Ba3SnTe4 (Pmm2)

This crystal was derived from Ba3SnS4 (Pmm2) by replacing S by Te.

Method
Structure relaxed by r2SCAN in the program VASP. Also run on that structure: the hybrid HSE06 (VASP). Relaxed separately: PBEsol (VASP).

Computing times, on virtual CPUs of a shared Intel Xeon server
Method | k-points | One run
r2SCAN (VASP) | 5×2×5 | not given
PBEsol (VASP) | 5×2×5 | not given
GLLB-SC (GPAW) | 5×2×5 | 3 min on 2 CPUs
HSE06 (VASP) | 3×1×3 | not given
One run is the wall time to compute the 8-atom cell from scratch, at fixed geometry with those k-points, plus any analysis of its bands, orbitals and charges, which differs between methods.

Spin-orbit coupling is left out of the properties listed below, though the crystal holds Te.

Properties
Band gap (eV): r2SCAN gives 1.26, HSE06 gives 1.48, PBEsol gives 1.09
Formation energy (eV/atom): r2SCAN gives −1.621, PBEsol gives −1.374
Volume per atom (Å³): r2SCAN gives 42.08, PBEsol gives 39.91
Bulk modulus (GPa): r2SCAN gives 30, PBEsol gives 31
Harmonic-mean electron mass (m_e): r2SCAN gives 0.741, PBEsol gives 0.435
Harmonic-mean hole mass (m_e): r2SCAN gives 0.56, PBEsol gives 0.46

In r2SCAN the gap is nearly direct; the valence edge is mainly Te p and Sn s; the conduction edge is mainly Sn p. GLLB-SC in the program GPAW disagrees on the band gap, giving 1.93 eV.

Stability
At 0 K, PBEsol finds a vibration that is very soft or unstable, though PBEsol in the program GPAW finds no imaginary vibration at the zone centre.

Structure
{"space_group": "Pmm2 (No. 25)", "abc_angstrom": [4.859, 13.838, 5.007], "angles": [90, 90, 90], "sites": [["Te", "1c", 0.5, 0, 0.4828], ["Te", "1d", 0.5, 0.5, 0.3809], ["Te", "2g", 0, 0.2586, 0.982], ["Sn", "1b", 0, 0.5, 0.0089], ["Ba", "1a", 0, 0, 0.9834], ["Ba", "2h", 0.5, 0.255, 0.4805]]}

Ba has 6 Te at 3.43 to 3.58 Å; Sn has 6 Te at 3.06 to 3.97 Å.